Relaxed structures: W2MoS6

Biaxial strain was applied to a sheet of W2MoS6 in its plane. Positive strain is tensile. Only the atoms relaxed in the strained cells.

A sheet of W2MoS6, -1% biaxial strain in its plane, relaxed in PBEsol (GPAW):
9
Lattice="8.2365 0.0001 0 -0.5882 3.0566 0 0 0 16.1418" pbc="T T F"
S 3.534 0.68 6.492
S 0.586 1.698 6.496
S 5.885 2.717 6.496
W 1.765 0.34 8.071
Mo 7.056 1.358 8.071
W 4.126 2.379 8.071
S 0.586 1.698 9.647
S 5.885 2.717 9.647
S 3.534 0.68 9.65

A sheet of W2MoS6, -0.5% biaxial strain in its plane, relaxed in PBEsol (GPAW):
9
Lattice="8.2781 0.0001 0 -0.5912 3.0721 0 0 0 16.1418" pbc="T T F"
S 3.552 0.683 6.498
S 0.59 1.706 6.501
S 5.914 2.731 6.502
W 1.774 0.341 8.071
Mo 7.092 1.365 8.071
W 4.147 2.391 8.071
S 3.552 0.683 9.644
S 0.59 1.706 9.641
S 5.914 2.731 9.641

A sheet of W2MoS6, +0.5% biaxial strain in its plane, relaxed in PBEsol (GPAW):
9
Lattice="8.3613 0.0001 0 -0.5971 3.103 0 0 0 16.1418" pbc="T T F"
S 3.588 0.69 6.51
S 0.597 1.724 6.513
S 5.972 2.758 6.513
W 1.792 0.345 8.071
Mo 7.163 1.378 8.071
W 4.189 2.415 8.071
S 3.588 0.69 9.633
S 0.597 1.724 9.63
S 5.972 2.758 9.63

A sheet of W2MoS6, +1% biaxial strain in its plane, relaxed in PBEsol (GPAW):
9
Lattice="8.4029 0.0001 0 -0.6001 3.1184 0 0 0 16.1418" pbc="T T F"
S 3.606 0.694 6.516
S 0.6 1.732 6.518
S 6.002 2.772 6.518
W 1.802 0.347 8.071
Mo 7.198 1.385 8.071
W 4.21 2.427 8.071
S 3.606 0.694 9.627
S 0.6 1.732 9.624
S 6.002 2.772 9.625
